Relaxed structures: Cu5AlP

One point defect at a time was put into Cu5AlP: Al vacancy; Cu vacancy (12-fold site); H interstitial. The perfect cell has 28 atoms. Its lattice was held, and the atoms relaxed.

Cu5AlP (P4/mmm), relaxed in r2SCAN:
{"group": "P4/mmm", "cell": {"a": 3.797, "c": 6.17}, "sites": [["Al", "1c", 0.5, 0.5, 0], ["Cu", "1a", 0, 0, 0], ["Cu", "4i", 0, 0.5, 0.2808], ["P", "1b", 0, 0, 0.5]]}

Cu5AlP (P4/mmm), relaxed in PBEsol:
{"group": "P4/mmm", "cell": {"a": 3.783, "c": 6.133}, "sites": [["Al", "1c", 0.5, 0.5, 0], ["Cu", "1a", 0, 0, 0], ["Cu", "4i", 0, 0.5, 0.282], ["P", "1b", 0, 0, 0.5]]}

Cu5AlP (P4/mmm), relaxed in r2SCAN+D3(BJ)-ATM:
{"group": "P4/mmm", "cell": {"a": 3.781, "c": 6.143}, "sites": [["Al", "1c", 0.5, 0.5, 0], ["Cu", "1a", 0, 0, 0], ["Cu", "4i", 0, 0.5, 0.2808], ["P", "1b", 0, 0, 0.5]]}

A neutral Al vacancy in Cu5AlP (P4/mmm), 28-atom cell, relaxed in r2SCAN:
{"group": "I4/mmm", "cell": {"a": 7.594, "c": 12.339}, "sites": [["Al", "2b", 0, 0, 0.5], ["Al", "4c", 0, 0.5, 0], ["Cu", "8h", 0.2479, 0.2479, 0], ["Cu", "16n", 0, 0.2464, 0.3601], ["Cu", "16n", 0, 0.2581, 0.1407], ["P", "8f", 0.25, 0.25, 0.25]]}

A neutral Al vacancy in Cu5AlP (P4/mmm), 28-atom cell, relaxed in PBEsol:
{"group": "I4/mmm", "cell": {"a": 7.566, "c": 12.266}, "sites": [["Al", "2a", 0, 0, 0], ["Al", "4c", 0, 0.5, 0], ["Cu", "8h", 0.2482, 0.2482, 0.5], ["Cu", "16n", 0, 0.2473, 0.1407], ["Cu", "16n", 0, 0.2542, 0.3596], ["P", "8f", 0.25, 0.25, 0.25]]}

A neutral Al vacancy in Cu5AlP (P4/mmm), 28-atom cell, relaxed in r2SCAN+D3(BJ)-ATM:
{"group": "I4/mmm", "cell": {"a": 7.563, "c": 12.286}, "sites": [["Al", "2a", 0, 0, 0], ["Al", "4c", 0, 0.5, 0], ["Cu", "8h", 0.2475, 0.2475, 0.5], ["Cu", "16n", 0, 0.2468, 0.1399], ["Cu", "16n", 0, 0.2564, 0.3597], ["P", "8f", 0.25, 0.25, 0.25]]}

A neutral Cu vacancy (12-fold site) in Cu5AlP (P4/mmm), 28-atom cell, relaxed in r2SCAN:
{"group": "I4/mmm", "cell": {"a": 7.594, "c": 12.339}, "sites": [["Al", "8h", 0.2477, 0.2477, 0.5], ["Cu", "2b", 0, 0, 0.5], ["Cu", "4c", 0, 0.5, 0], ["Cu", "16n", 0, 0.2479, 0.3571], ["Cu", "16n", 0, 0.251, 0.1371], ["P", "4d", 0, 0.5, 0.25], ["P", "4e", 0, 0, 0.2414]]}

A neutral Cu vacancy (12-fold site) in Cu5AlP (P4/mmm), 28-atom cell, relaxed in PBEsol:
{"group": "I4/mmm", "cell": {"a": 7.566, "c": 12.266}, "sites": [["Al", "8h", 0.2489, 0.2489, 0.5], ["Cu", "2b", 0, 0, 0.5], ["Cu", "4c", 0, 0.5, 0], ["Cu", "16n", 0, 0.2481, 0.357], ["Cu", "16n", 0, 0.2508, 0.1383], ["P", "4d", 0, 0.5, 0.25], ["P", "4e", 0, 0, 0.2426]]}

A neutral Cu vacancy (12-fold site) in Cu5AlP (P4/mmm), 28-atom cell, relaxed in r2SCAN+D3(BJ)-ATM:
{"group": "I4/mmm", "cell": {"a": 7.563, "c": 12.286}, "sites": [["Al", "8h", 0.2479, 0.2479, 0.5], ["Cu", "2b", 0, 0, 0.5], ["Cu", "4c", 0, 0.5, 0], ["Cu", "16n", 0, 0.248, 0.357], ["Cu", "16n", 0, 0.2506, 0.1371], ["P", "4d", 0, 0.5, 0.25], ["P", "4e", 0, 0, 0.2418]]}

A neutral H interstitial in Cu5AlP (P4/mmm), 28-atom cell, relaxed in r2SCAN:
{"group": "I4mm", "cell": {"a": 7.594, "c": 12.339}, "sites": [["Al", "2a", 0, 0, 0.2427], ["Al", "2a", 0, 0, 0.75], ["Al", "4b", 0, 0.5, 0.2423], ["Cu", "8c", 0.2492, 0.2492, 0.2428], ["Cu", "8d", 0, 0.2492, 0.3829], ["Cu", "8d", 0, 0.2493, 0.1021], ["Cu", "8d", 0, 0.2532, 0.6016], ["Cu", "8d", 0, 0.2534, 0.8821], ["H", "2a", 0, 0, 0.6035], ["P", "8c", 0.249, 0.249, 0.9911]]}

A neutral H interstitial in Cu5AlP (P4/mmm), 28-atom cell, relaxed in PBEsol:
{"group": "I4mm", "cell": {"a": 7.566, "c": 12.266}, "sites": [["Al", "2a", 0, 0, 0.2426], ["Al", "2a", 0, 0, 0.7504], ["Al", "4b", 0, 0.5, 0.2423], ["Cu", "8c", 0.2494, 0.2494, 0.2429], ["Cu", "8d", 0, 0.2492, 0.3834], ["Cu", "8d", 0, 0.2496, 0.1015], ["Cu", "8d", 0, 0.2523, 0.6012], ["Cu", "8d", 0, 0.2538, 0.883], ["H", "2a", 0, 0, 0.6], ["P", "8c", 0.2491, 0.2491, 0.9913]]}

A neutral H interstitial in Cu5AlP (P4/mmm), 28-atom cell, relaxed in r2SCAN+D3(BJ)-ATM:
{"group": "I4mm", "cell": {"a": 7.563, "c": 12.286}, "sites": [["Al", "2a", 0, 0, 0.2428], ["Al", "2a", 0, 0, 0.7498], ["Al", "4b", 0, 0.5, 0.2424], ["Cu", "8c", 0.2493, 0.2493, 0.2428], ["Cu", "8d", 0, 0.2491, 0.3829], ["Cu", "8d", 0, 0.2492, 0.1021], ["Cu", "8d", 0, 0.2532, 0.6016], ["Cu", "8d", 0, 0.2533, 0.8822], ["H", "2a", 0, 0, 0.6028], ["P", "8c", 0.2489, 0.2489, 0.9911]]}
